BaMg2Al2 (Cm)

The starting structure is that of BaAl4 (I4/mmm), with 1/2 of the Al replaced by Mg in one ordered arrangement.

PBE: plane-wave DFT (VASP), gave the structure
PET-OMat-S: machine-learned potential, relaxed for itself

Computing times, on virtual CPUs of a shared server
Method | k-points | One run
PBE (VASP) | 8×8×4 | 2.9 min on 4 CPUs
revTPSS (VASP) | 8×8×4 | 6.4 min on 6 CPUs
PET-OMat-S | n/a | under 1 s on 1 CPU
One run is the wall time to compute the 10-atom cell from scratch, at fixed geometry with those k-points, plus any analysis of its bands, orbitals and charges, which differs between methods.

The density of states is a broadened average over interpolated bands, and can be 20% or more from the value at the Fermi level itself.

data_BaMg2Al2
_symmetry_space_group_name_H-M 'Cm'
_symmetry_Int_Tables_number 8
_cell_length_a 13.664
_cell_length_b 4.472
_cell_length_c 10.289
_cell_angle_alpha 90
_cell_angle_beta 117.88
_cell_angle_gamma 90
loop_
_atom_site_label
_atom_site_fract_x
_atom_site_fract_y
_atom_site_fract_z
Mg1 0.7442 0 0.6205
Mg2 0.6663 0 0.8769
Mg3 0.4084 0 0.683
Mg4 0.3406 0 0.1385
Al1 0.2701 0 0.82
Al2 0.7268 0 0.187
Al3 0.2457 0 0.3694
Al4 0.5989 0 0.3129
Ba1 0.0003 0 0.0069
Ba2 0.9988 0 0.4848

Property | PBE | PET-OMat-S
Formation energy (eV/atom) | −0.095 | −0.087
Volume per atom (Å³) | 27.79 | 27.78
Bulk modulus (GPa) | n/a | 32
Density of states at E_F (states/eV per atom) | 0.53 | n/a

It has no band gap in PBE. Local-orbital PBE in the program CP2K has no result, as it failed a test of convergence.

At 0 K, PET-OMat-S finds no imaginary vibration in a supercell of 40 atoms.